Relaxed structures: Sr3TiAl2O9

Biaxial strain was applied to Sr3TiAl2O9 in the (0001) plane. Positive strain is tensile. Indices refer to the conventional cell of the ordered crystal (P-3m1). On the cubic axes of the simpler crystal in which Al and Ti aren't told apart, (0001) is of the type {111}. The atoms and the rest of the lattice relaxed, so that the only stress is the imposed one.

Sr3TiAl2O9 (P-3m1), relaxed in SG4 (VASP):
{"group": "P-3m1", "cell": {"a": 5.408, "c": 6.633}, "sites": [["Al", "2d", "1/3", "2/3", 0.8383], ["O", "3e", 0, 0.5, 0], ["O", "6i", 0.1692, 0.3383, 0.6698], ["Sr", "1a", 0, 0, 0], ["Sr", "2d", "1/3", "2/3", 0.3309], ["Ti", "1b", 0, 0, 0.5]]}

Sr3TiAl2O9 (P-3m1), -1% biaxial strain in the (0001) plane, relaxed in r2SCAN (our DFT code):
{"group": "P-3m1", "cell": {"a": 5.365, "c": 6.69}, "sites": [["Al", "2d", "1/3", "2/3", 0.8381], ["O", "3e", 0, 0.5, 0], ["O", "6i", 0.1693, 0.3386, 0.6701], ["Sr", "1a", 0, 0, 0], ["Sr", "2d", "1/3", "2/3", 0.3306], ["Ti", "1b", 0, 0, 0.5]]}

Sr3TiAl2O9 (P-3m1), -1% biaxial strain in the (0001) plane, relaxed in PBEsol (our DFT code):
{"group": "P-3m1", "cell": {"a": 5.349, "c": 6.674}, "sites": [["Al", "2d", "1/3", "2/3", 0.838], ["O", "3e", 0, 0.5, 0], ["O", "6i", 0.1692, 0.3384, 0.6698], ["Sr", "1a", 0, 0, 0], ["Sr", "2d", "1/3", "2/3", 0.3305], ["Ti", "1b", 0, 0, 0.5]]}

Sr3TiAl2O9 (P-3m1), -1% biaxial strain in the (0001) plane, relaxed in HSE06 (our DFT code):
{"group": "P-3m1", "cell": {"a": 5.355, "c": 6.682}, "sites": [["Al", "2d", "1/3", "2/3", 0.837], ["O", "3e", 0, 0.5, 0], ["O", "6i", 0.1689, 0.3378, 0.6696], ["Sr", "1a", 0, 0, 0], ["Sr", "2d", "1/3", "2/3", 0.3306], ["Ti", "1b", 0, 0, 0.5]]}

Sr3TiAl2O9 (P-3m1), -0.5% biaxial strain in the (0001) plane, relaxed in r2SCAN (our DFT code):
{"group": "P-3m1", "cell": {"a": 5.392, "c": 6.668}, "sites": [["Al", "2d", "1/3", "2/3", 0.8381], ["O", "3e", 0, 0.5, 0], ["O", "6i", 0.1693, 0.3385, 0.67], ["Sr", "1a", 0, 0, 0], ["Sr", "2d", "1/3", "2/3", 0.3308], ["Ti", "1b", 0, 0, 0.5]]}

Sr3TiAl2O9 (P-3m1), -0.5% biaxial strain in the (0001) plane, relaxed in PBEsol (our DFT code):
{"group": "P-3m1", "cell": {"a": 5.376, "c": 6.651}, "sites": [["Al", "2d", "1/3", "2/3", 0.8381], ["O", "3e", 0, 0.5, 0], ["O", "6i", 0.1691, 0.3382, 0.6697], ["Sr", "1a", 0, 0, 0], ["Sr", "2d", "1/3", "2/3", 0.3307], ["Ti", "1b", 0, 0, 0.5]]}

Sr3TiAl2O9 (P-3m1), -0.5% biaxial strain in the (0001) plane, relaxed in HSE06 (our DFT code):
{"group": "P-3m1", "cell": {"a": 5.382, "c": 6.659}, "sites": [["Al", "2d", "1/3", "2/3", 0.8372], ["O", "3e", 0, 0.5, 0], ["O", "6i", 0.1688, 0.3377, 0.6695], ["Sr", "1a", 0, 0, 0], ["Sr", "2d", "1/3", "2/3", 0.3306], ["Ti", "1b", 0, 0, 0.5]]}

Sr3TiAl2O9 (P-3m1), +0.5% biaxial strain in the (0001) plane, relaxed in r2SCAN (our DFT code):
{"group": "P-3m1", "cell": {"a": 5.446, "c": 6.627}, "sites": [["Al", "2d", "1/3", "2/3", 0.8383], ["O", "3e", 0, 0.5, 0], ["O", "6i", 0.1691, 0.3383, 0.6699], ["Sr", "1a", 0, 0, 0], ["Sr", "2d", "1/3", "2/3", 0.3311], ["Ti", "1b", 0, 0, 0.5]]}

Sr3TiAl2O9 (P-3m1), +0.5% biaxial strain in the (0001) plane, relaxed in PBEsol (our DFT code):
{"group": "P-3m1", "cell": {"a": 5.43, "c": 6.606}, "sites": [["Al", "2d", "1/3", "2/3", 0.8382], ["O", "3e", 0, 0.5, 0], ["O", "6i", 0.169, 0.338, 0.6696], ["Sr", "1a", 0, 0, 0], ["Sr", "2d", "1/3", "2/3", 0.3311], ["Ti", "1b", 0, 0, 0.5]]}

Sr3TiAl2O9 (P-3m1), +0.5% biaxial strain in the (0001) plane, relaxed in HSE06 (our DFT code):
{"group": "P-3m1", "cell": {"a": 5.436, "c": 6.617}, "sites": [["Al", "2d", "1/3", "2/3", 0.8374], ["O", "3e", 0, 0.5, 0], ["O", "6i", 0.1687, 0.3374, 0.6694], ["Sr", "1a", 0, 0, 0], ["Sr", "2d", "1/3", "2/3", 0.3305], ["Ti", "1b", 0, 0, 0.5]]}

Sr3TiAl2O9 (P-3m1), +1% biaxial strain in the (0001) plane, relaxed in r2SCAN (our DFT code):
{"group": "P-3m1", "cell": {"a": 5.473, "c": 6.607}, "sites": [["Al", "2d", "1/3", "2/3", 0.8383], ["O", "3e", 0, 0.5, 0], ["O", "6i", 0.1691, 0.3381, 0.6698], ["Sr", "1a", 0, 0, 0], ["Sr", "2d", "1/3", "2/3", 0.3313], ["Ti", "1b", 0, 0, 0.5]]}

Sr3TiAl2O9 (P-3m1), +1% biaxial strain in the (0001) plane, relaxed in PBEsol (our DFT code):
{"group": "P-3m1", "cell": {"a": 5.457, "c": 6.585}, "sites": [["Al", "2d", "1/3", "2/3", 0.8383], ["O", "3e", 0, 0.5, 0], ["O", "6i", 0.1689, 0.3378, 0.6696], ["Sr", "1a", 0, 0, 0], ["Sr", "2d", "1/3", "2/3", 0.3312], ["Ti", "1b", 0, 0, 0.5]]}

Sr3TiAl2O9 (P-3m1), +1% biaxial strain in the (0001) plane, relaxed in SG4 (VASP):
{"group": "P-3m1", "cell": {"a": 5.462, "c": 6.591}, "sites": [["Al", "2d", "1/3", "2/3", 0.8384], ["O", "3e", 0, 0.5, 0], ["O", "6i", 0.169, 0.3381, 0.6697], ["Sr", "1a", 0, 0, 0], ["Sr", "2d", "1/3", "2/3", 0.3313], ["Ti", "1b", 0, 0, 0.5]]}

Sr3TiAl2O9 (P-3m1), +1% biaxial strain in the (0001) plane, relaxed in HSE06 (our DFT code):
{"group": "P-3m1", "cell": {"a": 5.463, "c": 6.596}, "sites": [["Al", "2d", "1/3", "2/3", 0.8374], ["O", "3e", 0, 0.5, 0], ["O", "6i", 0.1686, 0.3372, 0.6693], ["Sr", "1a", 0, 0, 0], ["Sr", "2d", "1/3", "2/3", 0.3304], ["Ti", "1b", 0, 0, 0.5]]}

Sr3TiAl2O9 (P-3m1), +1% biaxial strain in the (0001) plane, other dimensions held, relaxed in r2SCAN (our DFT code):
{"group": "P-3m1", "cell": {"a": 5.473, "c": 6.647}, "sites": [["Al", "2d", "1/3", "2/3", 0.8382], ["O", "3e", 0, 0.5, 0], ["O", "6i", 0.169, 0.338, 0.6697], ["Sr", "1a", 0, 0, 0], ["Sr", "2d", "1/3", "2/3", 0.331], ["Ti", "1b", 0, 0, 0.5]]}

Sr3TiAl2O9 (P-3m1), +1% biaxial strain in the (0001) plane, other dimensions held, relaxed in PBEsol (our DFT code):
{"group": "P-3m1", "cell": {"a": 5.457, "c": 6.628}, "sites": [["Al", "2d", "1/3", "2/3", 0.8381], ["O", "3e", 0, 0.5, 0], ["O", "6i", 0.1689, 0.3377, 0.6695], ["Sr", "1a", 0, 0, 0], ["Sr", "2d", "1/3", "2/3", 0.331], ["Ti", "1b", 0, 0, 0.5]]}

Sr3TiAl2O9 (P-3m1), +1% biaxial strain in the (0001) plane, other dimensions held, relaxed in HSE06 (our DFT code):
{"group": "P-3m1", "cell": {"a": 5.463, "c": 6.638}, "sites": [["Al", "2d", "1/3", "2/3", 0.8373], ["O", "3e", 0, 0.5, 0], ["O", "6i", 0.1685, 0.3371, 0.6692], ["Sr", "1a", 0, 0, 0], ["Sr", "2d", "1/3", "2/3", 0.3303], ["Ti", "1b", 0, 0, 0.5]]}
